Computed properties of Cs3Rb3Au2Ge8 (Pmm2)

This crystal was built from Rb3AuGe4 (Pmmn) by replacing 50% of the Rb by Cs in an ordered pattern.

Method
PBEsol: plane-wave DFT (Quantum ESPRESSO), gave the structure
HSE06@PBE: hybrid DFT (GPAW), at the PBEsol geometry
MACE-MPA-0: machine-learned potential, relaxed for itself

Computing times, on virtual CPUs of a shared server
Method | k-points | One run
PBEsol (Quantum ESPRESSO) | 4×2×4 | 3.8 min on 8 CPUs
r2SCAN (VASP) | 4×2×4 | not given
HSE06@PBE (GPAW) | 2×1×2 | not given
MACE-MPA-0 | n/a | under 1 s on 1 CPU
One run is the wall time to compute the 16-atom cell from scratch, at fixed geometry with those k-points, plus any analysis of its bands, orbitals and charges, which differs between methods.

The HSE06@PBE k-mesh misses a band edge, which was reached by a step of 0.33 eV along the PBEsol bands.

Properties
Property | Method and value
Band gap (eV) | PBEsol gives 0.75, HSE06@PBE gives 1.19
Formation energy (eV/atom) | PBEsol gives −0.272, MACE-MPA-0 gives −0.266
Volume per atom (Å³) | PBEsol gives 33.76, MACE-MPA-0 gives 36.16
Bulk modulus (GPa) | MACE-MPA-0 gives 18
Harmonic-mean electron mass (m_e) | PBEsol gives 0.553

In PBEsol the gap is indirect; the valence edge is mainly Ge p.

Stability
At 0 K, MACE-MPA-0 finds no imaginary vibration in a supercell of 64 atoms. Its PBEsol energy of mixing from Rb3AuGe4 and Cs3AuGe4 in the Pmmn structure is +4 meV/atom.

Structure
The crystal is orthorhombic (Pmm2). Its primitive cell in fractional coordinates:
a, b, c = 6.966, 12.712, 6.099 Å; α, β, γ = 90°, 90°, 90°
Ge 0.5 0.1081 0.3285
Ge 0.5 0.8919 0.3285
Ge 0.304 0 0.0574
Ge 0.696 0 0.0574
Ge 0.8033 0.5 0.9423
Ge 0.1967 0.5 0.9423
Ge 0 0.3923 0.67
Ge 0 0.6077 0.67
Cs 0.5 0.5 0.4395
Cs 0 0.7659 0.1617
Cs 0 0.2341 0.1617
Rb 0 0 0.5696
Rb 0.5 0.7379 0.8364
Rb 0.5 0.2621 0.8364
Au 0.5 0 0.6913
Au 0 0.5 0.3068